Computed properties of Rb2NaLiCu2As2 (Pm)

This crystal was built from RbNaCuAs (P21/m) by replacing 50% of the Na by Li in an ordered pattern.

How was it computed?
GPAW relaxed the cell in PBEsol, with GPAW's PBE PAW data sets, plane waves to 550 eV, Gaussian smearing of 0.02 eV. A copy was also relaxed with the hybrid HSE06 (VASP) and the machine-learned potential PET-MAD-S 1.6.

Computing times, on virtual CPUs of a shared Intel Xeon server
Method | k-points | One run
PBEsol (GPAW) | 5×5×5 | 2.8 min on 2 CPUs
r2SCAN (GPAW) | 5×5×5 | 4.1 min on 8 CPUs
TASK (VASP) | 5×5×5 | not given
M11 (VASP) | 3×3×3 | not given
HSE06 (VASP) | 3×3×3 | not given
PET-MAD-S 1.6 | n/a | under 1 s on 1 CPU
One run is the wall time to compute the 8-atom cell from scratch, at fixed geometry with those k-points, plus any analysis of its bands, orbitals and charges, which differs between methods. Semilocal runs correct the energies, forces and stresses of HSE06 (VASP) for a coarse k-mesh, and a single run's time leaves them out.

The HSE06 k-mesh is coarse, which can put its gap about 0.05 eV off.

Where are the atoms?
data_Rb2NaLiCu2As2
_symmetry_space_group_name_H-M 'Pm'
_symmetry_Int_Tables_number 6
_cell_length_a 6.256
_cell_length_b 5.142
_cell_length_c 6.591
_cell_angle_alpha 90
_cell_angle_beta 97.04
_cell_angle_gamma 90
loop_
_atom_site_label
_atom_site_fract_x
_atom_site_fract_y
_atom_site_fract_z
Li1 0.5963 0 0.9242
Na1 0.4295 0.5 0.0928
Cu1 0.9913 0.2489 0.9969
As1 0.2604 0 0.1805
As2 0.733 0.5 0.8015
Rb1 0.7798 0 0.4476
Rb2 0.2184 0.5 0.5595

What is known of its stability?
At 0 K, PBEsol finds no imaginary vibration at the zone centre. Its PBEsol energy of mixing from RbNaCuAs and RbLiCuAs in the P21/m structure is +15 meV/atom.

What does the calculation predict?
Property | PBEsol | HSE06 | PET-MAD-S 1.6
Band gap (eV) | 0.64 | 1.43 | n/a
Formation energy (eV/atom) | −0.322 | −0.445 | −0.457
Volume per atom (Å³) | 26.31 | 27.36 | 26.45
Bulk modulus (GPa) | 21 | n/a | 23

In PBEsol the gap is indirect; the valence edge is mainly Cu d. M11 typically makes a semiconductor's gap 4.2 eV too wide. The hybrid M11 in the program VASP disagrees on the band gap, giving 5.57 eV. Local-orbital LDA in the program SIESTA disagrees on the volume per atom, giving 24.31 Å³.